Computed properties of ZrIrPb (P-62m)

This crystal was modelled from ZrIrSn (P-62m) by replacing Sn by Pb.

We optimised the atoms and lattice with plane-wave r2SCAN in our DFT code, keeping the symmetry. For comparison we relaxed it with the hybrid HSE06 (our DFT code) and PBEsol (our DFT code).

Computing times, on virtual CPUs of a shared AMD EPYC server
Method | k-points | One run
r2SCAN (our DFT code) | 5×5×9 | 72 s on 1 CPU
r2SCAN (VASP) | 5×5×9 | not given
PBEsol (our DFT code) | 5×5×9 | 46 s on 1 CPU
MN15-L (VASP) | 5×5×9 | not given
r2SCAN+SOC (our DFT code) | 5×5×9 | 2 min on 2 CPUs
HSE06 (our DFT code) | 5×5×9 | 87 s on 8 CPUs
One run is the wall time to compute the 9-atom cell from scratch, at fixed geometry with those k-points, plus any analysis of its bands, orbitals and charges, which differs between methods.

A machine-learned potential finds that this structure, once disturbed, distorts and gains at least 32 meV per atom. HSE06 tends to make a metal's bands too wide and its moments too large, so a GGA is often nearer to measurement. The density of states is a broadened average over interpolated bands, and can be 20% or more from the value at the Fermi level itself.

The crystal is hexagonal (P-62m). Its primitive cell in fractional coordinates:
a, b, c = 7.462, 7.462, 3.751 Å; α, β, γ = 90°, 90°, 120°
Zr 0 0.6056 0
Zr 0.6056 0 0
Zr 0.3944 0.3944 0
Pb 0 0.2698 0.5
Pb 0.2698 0 0.5
Pb 0.7302 0.7302 0.5
Ir 0 0 0
Ir 0.6667 0.3333 0.5
Ir 0.3333 0.6667 0.5

Formation energy (eV/atom): r2SCAN gives −0.488, HSE06 gives −0.561, PBEsol gives −0.395
Volume per atom (Å³): r2SCAN gives 20.09, HSE06 gives 19.80, PBEsol gives 19.65
Bulk modulus (GPa): PBEsol gives 162
Density of states at E_F (states/eV per atom): r2SCAN gives 0.19, HSE06 gives 0.15, PBEsol gives 0.22
Shear modulus (GPa): PBEsol gives 54

It has no band gap in r2SCAN, and the states at the Fermi level are mainly Zr d and Ir d. It has none in HSE06 either. The machine-learned potential PET-MAD-S 1.6 disagrees on the shear modulus, giving 25 GPa.

At 0 K, PBEsol finds no imaginary vibration at the zone centre, though the machine-learned potential PET-MAD-S 1.6 finds it unstable, with imaginary vibration in a supercell of 18 atoms (down to 76i cm⁻¹).